Computed properties of Cu11Ni (P-6m2)

This crystal was modelled from Ru11Ni (P-6m2; itself made from Ru by substitution) by replacing Ru by Cu.

We optimised the atoms and lattice with plane-wave PBE in VASP, keeping the symmetry. For comparison we relaxed it with the machine-learned potential PET-OMat-S and PBEsol (our DFT code).

Computing times, on virtual CPUs of a shared Intel Xeon (Granite Rapids) server
Method | k-points | One run
PBE (VASP) | 12×12×1 | not given
PBEsol (our DFT code) | 12×12×1 | 40 s on 1 CPU
r2SCAN (our DFT code) | 12×12×1 | 70 s on 1 CPU
PET-OMat-S | n/a | under 1 s on 1 CPU
One run is the wall time to compute the 12-atom cell from scratch, at fixed geometry with those k-points, plus any analysis of its bands, orbitals and charges, which differs between methods.

The density of states is a broadened average over interpolated bands, and can be 20% or more from the value at the Fermi level itself. The orbitals' densities at the program's own Fermi level add up to more than the PBE density of states. Two such values in three are over 10% too low, and some by half. The properties listed below are for a state with no moment on Ni.

Hexagonal, P-6m2 (No. 187), with a = 2.564 Å, c = 25.076 Å
Ni 1f (2/3, 1/3, 1/2)
Cu 2h (1/3, 2/3, 0.4183), 2i (2/3, 1/3, 0.3344), 2h (1/3, 2/3, 0.2507), 2i (2/3, 1/3, 0.1672), 2h (1/3, 2/3, 0.0835), 1e (2/3, 1/3, 0)

Property | PBE | PET-OMat-S | PBEsol
Formation energy (eV/atom) | 0.018 | 0.010 | 0.018
Volume per atom (Å³) | 11.89 | 11.70 | 11.22
Bulk modulus (GPa) | n/a | 148 | n/a
Density of states within 0.4 eV of E_F (states/eV per atom) | 0.42 | n/a | 0.41

It has no band gap in PBE.

At 0 K, PET-OMat-S finds no imaginary vibration at the zone centre.